Hf2PbN (P63/mmc)

This crystal was modelled from Hf2GeN (P63/mmc) by replacing Ge by Pb.

How was it computed?
The geometry is from r2SCAN (our DFT code, 500 eV cutoff) under symmetry constraints. Values from the hybrid HSE06 (our DFT code), PBEsol (our DFT code) and the machine-learned potential SevenNet-0 follow a separate relaxation.

Computing times, on virtual CPUs of a shared AMD EPYC server
Method | k-points | One run
r2SCAN (our DFT code) | 14×14×3 | 61 s on 1 CPU
r2SCAN (VASP) | 14×14×3 | not given
PBEsol (our DFT code) | 14×14×3 | 39 s on 1 CPU
TM (VASP) | 14×14×3 | not given
r2SCAN+SOC (our DFT code) | 14×14×3 | 82 s on 2 CPUs
HSE12s (our DFT code) | 11×11×3 | 38 s on 8 CPUs
HSE06 (our DFT code) | 11×11×3 | 44 s on 8 CPUs
SevenNet-0 | n/a | under 1 s on 1 CPU
One run is the wall time to compute the 8-atom cell from scratch, at fixed geometry with those k-points, plus any analysis of its bands, orbitals and charges, which differs between methods.

HSE06 tends to make a metal's bands too wide and its moments too large, so a GGA is often nearer to measurement. The density of states is a broadened average over interpolated bands, and can be 20% or more from the value at the Fermi level itself.

Where are the atoms?
The crystal is hexagonal, P63/mmc (No. 194), with a = 3.298 Å, c = 14.642 Å. Its sites are N 2a (0, 0, 0); Pb 2c (1/3, 2/3, 1/4); Hf 4f (2/3, 1/3, 0.0830).

What does the calculation predict?
Formation energy (eV/atom): r2SCAN gives −0.950, HSE06 gives −0.897, PBEsol gives −0.977, SevenNet-0 gives −0.996
Volume per atom (Å³): r2SCAN gives 17.24, HSE06 gives 17.22, PBEsol gives 16.90, SevenNet-0 gives 17.50
Bulk modulus (GPa): PBEsol gives 150, SevenNet-0 gives 145
Density of states at E_F (states/eV per atom): r2SCAN gives 0.40, HSE06 gives 0.33, PBEsol gives 0.40
Shear modulus (GPa): PBEsol gives 68, SevenNet-0 gives 41
Debye temperature from elasticity (K): PBEsol gives 284, SevenNet-0 gives 223
Highest phonon at Γ (cm⁻¹): r2SCAN gives 508, HSE06 gives 525, PBEsol gives 529, SevenNet-0 gives 421

It has no band gap in r2SCAN, and the states at the Fermi level are mainly Hf d. It has none in HSE12s or HSE06 either.

What is known of its stability?
At 0 K, r2SCAN finds no imaginary vibration at the zone centre.